Relaxed structures: K4NaCl5

Films of K4NaCl5 with (010) faces were cut to different thicknesses. Each has the bulk's composition, and bare surfaces. The in-plane lattice was held at the bulk's, and all atoms relaxed.

The (010) surface of K4NaCl5 (Immm), 6.2 Å film, relaxed in PBEsol (VASP):
20
Lattice="21.7067 0 0 0 4.3062 0 0 0 16.0813" pbc="T T F"
Cl 0 0 6.192
K 2.23 2.153 6.239
K 19.476 2.153 6.239
Cl 4.466 0 6.375
Cl 17.241 0 6.375
K 6.695 2.153 6.624
K 15.012 2.153 6.624
Cl 8.944 0 6.807
Cl 12.763 0 6.807
Na 10.853 2.153 7.108
Na 0 0 8.973
Cl 1.909 2.153 9.274
Cl 19.797 2.153 9.274
K 4.158 0 9.457
K 17.548 0 9.457
Cl 6.388 2.153 9.707
Cl 15.319 2.153 9.707
K 8.623 0 9.842
K 13.084 0 9.842
Cl 10.853 2.153 9.89

The (010) surface of K4NaCl5 (Immm), 9.2 Å film, relaxed in PBEsol (VASP):
30
Lattice="21.7067 0 0 0 4.3062 0 0 0 19.1626" pbc="T T F"
Cl 4.422 0 6.454
Cl 8.931 0 6.515
Cl 12.776 0 6.515
Cl 17.285 0 6.454
K 2.186 2.153 6.535
K 6.655 2.153 6.481
K 15.052 2.153 6.481
K 19.521 2.153 6.535
Cl 0 0 6.664
Na 10.853 2.153 6.759
Na 0 0 9.581
K 4.263 0 9.581
K 8.687 0 9.581
K 13.02 0 9.581
K 17.444 0 9.581
Cl 1.988 2.153 9.581
Cl 6.484 2.153 9.581
Cl 10.853 2.153 9.581
Cl 15.222 2.153 9.581
Cl 19.719 2.153 9.581
Na 10.853 2.153 12.404
Cl 0 0 12.499
Cl 8.931 0 12.648
Cl 12.776 0 12.648
K 2.186 2.153 12.628
K 19.521 2.153 12.628
Cl 4.422 0 12.709
Cl 17.285 0 12.709
K 6.655 2.153 12.681
K 15.052 2.153 12.681

The (010) surface of K4NaCl5 (Immm), 12.3 Å film, relaxed in PBEsol (VASP):
40
Lattice="21.7067 0 0 0 4.3062 0 0 0 22.244" pbc="T T F"
Cl 4.437 0 6.413
Cl 17.27 0 6.413
K 2.196 2.153 6.45
K 6.68 2.153 6.511
K 15.027 2.153 6.511
K 19.511 2.153 6.45
Cl 0 0 6.567
Cl 8.944 0 6.613
Cl 12.762 0 6.613
Na 10.853 2.153 6.906
Na 0 0 9.454
K 4.256 0 9.523
K 17.451 0 9.523
Cl 1.968 2.153 9.495
Cl 19.738 2.153 9.495
Cl 6.474 2.153 9.598
Cl 15.232 2.153 9.598
K 8.695 0 9.678
K 13.011 0 9.678
Cl 10.853 2.153 9.747
Cl 0 0 12.497
Cl 4.379 0 12.646
Cl 17.328 0 12.646
K 2.158 2.153 12.566
K 19.549 2.153 12.566
Cl 8.885 0 12.749
Cl 12.822 0 12.749
K 6.597 2.153 12.721
K 15.109 2.153 12.721
Na 10.853 2.153 12.79
Na 0 0 15.338
Cl 1.909 2.153 15.631
Cl 19.798 2.153 15.631
K 4.174 0 15.733
K 17.533 0 15.733
Cl 10.853 2.153 15.677
K 8.657 0 15.794
K 13.049 0 15.794
Cl 6.417 2.153 15.831
Cl 15.29 2.153 15.831
